Relaxed structures: CaAuZn3

Films of CaAuZn3 with (110) faces were cut to different thicknesses. Each has the bulk's composition, and bare surfaces. Indices refer to the conventional cell of the ordered crystal (Cmcm). On the tetragonal axes of the simpler crystal in which Zn and Au aren't told apart, (110) is of the type {112}. The in-plane lattice was held at the bulk's, and all atoms relaxed.

CaAuZn3 (Cmcm), relaxed in PBEsol:
{"group": "Cmcm", "cell": {"a": 5.707, "b": 11.52, "c": 5.702}, "sites": [["Au", "4c", 0, 0.3574, 0.25], ["Ca", "4c", 0, 0.2508, 0.75], ["Zn", "4c", 0, 0.137, 0.25], ["Zn", "8e", 0.2433, 0, 0]]}

The (110) surface of CaAuZn3 (Cmcm), 5.1 Å film, relaxed in r2SCAN:
10
Lattice="5.7726 0 0 0 6.4268 0 0 0 16.6482" pbc="T T F"
Au 1.443 6.329 6.777
Ca 4.33 5.166 6.985
Zn 3.048 1.905 7.118
Zn 5.611 1.905 7.118
Zn 1.443 3.851 7.33
Zn 4.329 1.218 9.319
Zn 0.161 3.164 9.53
Zn 2.725 3.164 9.53
Ca 1.443 6.33 9.664
Au 4.329 5.167 9.871

The (110) surface of CaAuZn3 (Cmcm), 5.1 Å film, relaxed in PBEsol:
10
Lattice="5.7014 -0.0003 0 -0.0003 6.4291 0 0 0 16.6482" pbc="T T F"
Au 1.425 6.338 6.797
Ca 4.276 5.182 6.995
Zn 2.997 1.917 7.123
Zn 5.555 1.917 7.126
Zn 1.426 3.88 7.353
Zn 4.275 1.19 9.295
Zn 0.146 3.154 9.522
Zn 2.704 3.153 9.525
Ca 1.425 6.318 9.653
Au 4.275 5.161 9.851

The (110) surface of CaAuZn3 (Cmcm), 10.2 Å film, relaxed in r2SCAN:
20
Lattice="5.7726 0 0 0 6.4268 0 0 0 21.7623" pbc="T T F"
Au 1.443 6.238 6.71
Zn 3.01 1.853 7.049
Zn 5.649 1.853 7.049
Ca 4.329 4.997 7.041
Zn 1.443 3.779 7.376
Zn 4.329 1.015 9.061
Zn 0.033 3.089 9.469
Zn 2.853 3.089 9.469
Ca 1.443 6.239 9.649
Au 4.329 5.154 10.173
Au 1.443 2.449 11.589
Ca 4.329 1.364 12.113
Zn 2.92 4.515 12.294
Zn 5.739 4.515 12.294
Zn 1.443 0.161 12.701
Zn 4.329 3.824 14.386
Ca 1.443 2.606 14.721
Zn 0.124 5.75 14.713
Zn 2.762 5.75 14.713
Au 4.329 1.365 15.053

The (110) surface of CaAuZn3 (Cmcm), 10.2 Å film, relaxed in PBEsol:
20
Lattice="5.7014 -0.0003 0 -0.0003 6.4291 0 0 0 21.7623" pbc="T T F"
Au 1.425 6.282 6.755
Zn 2.956 1.904 7.078
Zn 5.596 1.903 7.078
Ca 4.276 5.034 7.091
Zn 1.425 3.844 7.42
Zn 4.276 1.05 9.073
Zn 0.026 3.127 9.497
Zn 2.825 3.127 9.497
Ca 1.425 6.268 9.659
Au 4.276 5.203 10.179
Au 1.425 2.403 11.583
Ca 4.276 1.337 12.103
Zn 2.876 4.479 12.266
Zn 5.675 4.479 12.266
Zn 1.425 0.126 12.689
Zn 4.276 3.762 14.343
Ca 1.425 2.572 14.671
Zn 0.105 5.703 14.684
Zn 2.745 5.702 14.684
Au 4.276 1.324 15.007

The (110) surface of CaAuZn3 (Cmcm), 15.3 Å film, relaxed in r2SCAN:
30
Lattice="5.7726 0 0 0 6.4268 0 0 0 26.8764" pbc="T T F"
Au 1.442 6.188 6.688
Zn 3.02 1.801 6.986
Zn 5.637 1.801 6.986
Ca 4.328 4.929 6.994
Zn 1.442 3.722 7.35
Zn 4.328 0.968 9.032
Zn 0.046 3.012 9.44
Zn 2.839 3.012 9.44
Ca 1.442 6.188 9.623
Au 4.329 5.087 10.109
Au 1.443 2.291 11.545
Ca 4.329 1.212 12.151
Zn 0.012 4.404 12.19
Zn 2.874 4.404 12.191
Zn 1.443 0.019 12.732
Zn 4.33 3.692 14.144
Ca 1.443 2.499 14.725
Zn 2.899 5.734 14.685
Zn 5.761 5.734 14.686
Au 4.33 1.42 15.332
Au 1.444 5.051 16.768
Ca 4.33 3.95 17.253
Zn 2.934 0.699 17.437
Zn 5.727 0.699 17.436
Zn 1.444 2.743 17.845
Zn 4.331 6.416 19.526
Zn 0.136 1.911 19.89
Zn 2.753 1.911 19.89
Ca 1.444 5.209 19.882
Au 4.331 3.95 20.189

The (110) surface of CaAuZn3 (Cmcm), 15.3 Å film, relaxed in PBEsol:
30
Lattice="5.7014 -0.0003 0 -0.0003 6.4291 0 0 0 26.8764" pbc="T T F"
Au 1.423 6.191 6.751
Zn 2.968 1.81 7.025
Zn 5.579 1.81 7.024
Ca 4.274 4.93 7.053
Zn 1.423 3.744 7.409
Zn 4.274 0.969 9.059
Zn 0.028 3.028 9.479
Zn 2.819 3.028 9.479
Ca 1.424 6.196 9.658
Au 4.274 5.112 10.134
Au 1.424 2.284 11.559
Ca 4.276 1.207 12.166
Zn 0.019 4.405 12.195
Zn 2.831 4.404 12.196
Zn 1.425 0.029 12.736
Zn 4.276 3.683 14.14
Ca 1.426 2.505 14.71
Zn 2.87 5.737 14.681
Zn 5.682 5.736 14.681
Au 4.277 1.428 15.317
Au 1.426 5.03 16.743
Ca 4.277 3.945 17.218
Zn 2.882 0.684 17.398
Zn 5.673 0.684 17.397
Zn 1.427 2.743 17.818
Zn 4.278 6.397 19.467
Ca 1.427 5.211 19.824
Zn 0.122 1.902 19.852
Zn 2.733 1.902 19.852
Au 4.278 3.95 20.125

The (110) surface of CaAuZn3 (Cmcm), 20.5 Å film, relaxed in r2SCAN:
40
Lattice="5.7726 0 0 0 6.4268 0 0 0 31.9905" pbc="T T F"
Au 1.443 6.128 6.665
Zn 3.014 1.743 6.97
Zn 5.645 1.743 6.97
Ca 4.329 4.876 6.975
Zn 1.443 3.667 7.326
Zn 4.329 0.915 8.995
Zn 0.044 2.967 9.425
Zn 2.842 2.967 9.425
Ca 1.443 6.136 9.597
Au 4.329 5.042 10.087
Au 1.443 2.256 11.536
Ca 4.329 1.152 12.116
Zn 0.007 4.361 12.17
Zn 2.879 4.361 12.17
Zn 1.443 6.404 12.704
Zn 4.329 3.614 14.126
Zn 2.893 5.645 14.644
Zn 5.766 5.644 14.644
Ca 1.443 2.434 14.711
Au 4.329 1.334 15.278
Au 1.443 4.912 16.712
Zn 0.007 0.601 17.347
Zn 2.879 0.601 17.347
Ca 4.33 3.812 17.28
Zn 1.443 2.631 17.865
Zn 4.33 6.268 19.287
Zn 2.893 1.884 19.821
Zn 5.766 1.884 19.821
Ca 1.443 5.094 19.874
Au 4.33 3.99 20.454
Au 1.443 1.203 21.903
Ca 4.33 0.11 22.394
Zn 2.93 3.279 22.566
Zn 5.729 3.279 22.566
Zn 1.443 5.331 22.995
Zn 4.33 2.579 24.664
Ca 1.443 1.37 25.015
Zn 0.128 4.502 25.021
Zn 2.759 4.502 25.021
Au 4.33 0.117 25.325

The (110) surface of CaAuZn3 (Cmcm), 20.5 Å film, relaxed in PBEsol:
40
Lattice="5.7014 -0.0003 0 -0.0003 6.4291 0 0 0 31.9905" pbc="T T F"
Au 1.425 6.29 6.765
Zn 2.965 1.911 7.055
Zn 5.588 1.91 7.056
Ca 4.276 5.028 7.067
Zn 1.425 3.847 7.429
Zn 4.276 1.05 9.065
Zn 0.039 3.106 9.51
Zn 2.812 3.105 9.51
Ca 1.425 6.26 9.663
Au 4.276 5.188 10.139
Au 1.425 2.309 11.588
Ca 4.276 1.21 12.162
Zn 0.004 4.423 12.194
Zn 2.847 4.423 12.194
Zn 1.425 0.039 12.74
Zn 4.276 3.647 14.147
Ca 1.425 2.467 14.717
Zn 2.857 5.678 14.674
Zn 5.695 5.678 14.674
Au 4.276 1.373 15.273
Au 1.425 4.875 16.717
Zn 0.006 0.569 17.317
Zn 2.844 0.569 17.317
Ca 4.276 3.781 17.274
Zn 1.425 2.6 17.844
Zn 4.276 6.209 19.25
Zn 2.854 1.824 19.796
Zn 5.697 1.824 19.796
Ca 1.425 5.037 19.828
Au 4.276 3.938 20.402
Au 1.425 1.059 21.852
Ca 4.276 6.417 22.328
Zn 2.889 3.142 22.481
Zn 5.662 3.142 22.481
Zn 1.425 5.197 22.926
Zn 4.276 2.4 24.562
Ca 1.425 1.22 24.923
Zn 0.114 4.337 24.935
Zn 2.736 4.337 24.935
Au 4.275 6.387 25.226
